KInSn2O6 (P4/mmm)

KInSn2O6 was modelled from KYTi2O6 (P4/mmm; itself made from SrTiO3 by substitution) by replacing Ti by Sn, then replacing Y by Lu, then replacing Lu by In.

We optimised the atoms and lattice with plane-wave PBEsol in VASP, keeping the symmetry. For comparison we relaxed it with the machine-learned potential MACE-MPA-0.

Computing times, on virtual CPUs of a shared server
Method | k-points | One run
PBEsol (VASP) | 8×8×4 | 45 s on 6 CPUs
MACE-MPA-0 | n/a | under 1 s on 1 CPU
One run is the wall time to compute the 10-atom cell from scratch, at fixed geometry with those k-points, plus any analysis of its bands, orbitals and charges, which differs between methods.

A machine-learned potential finds that this structure, once disturbed, distorts and gains at least 188 meV per atom. The density of states is a broadened average over interpolated bands, and can be 20% or more from the value at the Fermi level itself. The orbitals' densities at the program's own Fermi level add up to more than the PBEsol density of states. Two such values in three are over 10% too low, and some by half.

The crystal is tetragonal (P4/mmm). Its primitive cell in fractional coordinates:
a, b, c = 4.04, 4.04, 8 Å; α, β, γ = 90°, 90°, 90°
O 0 0.5 0.2064
O 0.5 0 0.2064
O 0.5 0.5 0
O 0 0.5 0.7936
O 0.5 0 0.7936
O 0.5 0.5 0.5
K 0 0 0.5
Sn 0.5 0.5 0.2478
Sn 0.5 0.5 0.7522
In 0 0 0

Property | Method and value
Formation energy (eV/atom) | PBEsol gives −1.460, MACE-MPA-0 gives −1.518
Volume per atom (Å³) | PBEsol gives 13.06, MACE-MPA-0 gives 13.49
Density of states at E_F (states/eV per atom) | PBEsol gives 0.04
Highest phonon at Γ (cm⁻¹) | MACE-MPA-0 gives 715

It has no band gap in PBEsol, and the states at the Fermi level are mainly O p.

At 0 K, local-orbital PBE+D3(BJ) in the program CP2K finds it unstable, with imaginary vibration at the zone centre (down to 170i cm⁻¹).